Crystal record: RuCo4Ni (Amm2)

The starting structure is that of Co (P6_3/mmc), with 1/6 of the Co replaced by Ru and 1/6 of the Co replaced by Ni in one ordered arrangement.

The geometry is from PBEsol (VASP, 500 eV cutoff) under symmetry constraints. Single-point runs followed with r2SCAN (VASP) and MVS (VASP). Values from the machine-learned potential SevenNet-l3i5 follow a separate relaxation.

Computing times, on virtual CPUs of a shared Intel Xeon server
Method | k-points | One run
PBEsol (VASP) | 15×10×15 | 3.7 min on 16 CPUs
r2SCAN (VASP) | 15×10×15 | 9.5 min on 12 CPUs
MVS (VASP) | 15×10×15 | 8 min on 12 CPUs
SevenNet-l3i5 | n/a | under 1 s on 1 CPU
One run is the wall time to compute the 6-atom cell from scratch, at fixed geometry with those k-points, plus any analysis of its bands, orbitals and charges, which differs between methods.

MVS is the meta-GGA “made very simple”, a forerunner of SCAN. The density of states is a broadened average over interpolated bands, and can be 20% or more from the value at the Fermi level itself. Bulk RuCo4Ni was computed with parallel spins. At its relaxed geometry under PBEsol, one antiparallel start ends about 95 meV per magnetic atom higher, and no other order was tried.

Property | Method and value
Formation energy (eV/atom) | PBEsol gives 0.077, SevenNet-l3i5 gives 0.045
Spin moment per atom (μB) | PBEsol gives 1.02, r2SCAN gives 1.36, MVS gives 1.43
Volume per atom (Å³) | PBEsol gives 10.87, SevenNet-l3i5 gives 11.20
Bulk modulus (GPa) | SevenNet-l3i5 gives 208
Density of states at E_F (states/eV per atom) | PBEsol gives 1.17, r2SCAN gives 0.89, MVS gives 0.90

It has no band gap in PBEsol, and the states at the Fermi level are mainly Co d.

At 0 K, SevenNet-l3i5 finds no imaginary vibration in a supercell of 48 atoms. In PBEsol it is unstable against its elements.

The crystal is orthorhombic (Amm2). Its primitive cell in fractional coordinates:
a, b, c = 2.506, 4.005, 6.615 Å; α, β, γ = 90°, 100.92°, 90°
Co 0.8895 0 0.779
Co 0.4421 0.5 0.8842
Co 0.2251 0 0.4501
Co 0.5524 0 0.1048
Ni 0.7805 0.5 0.5611
Ru 0.1104 0.5 0.2208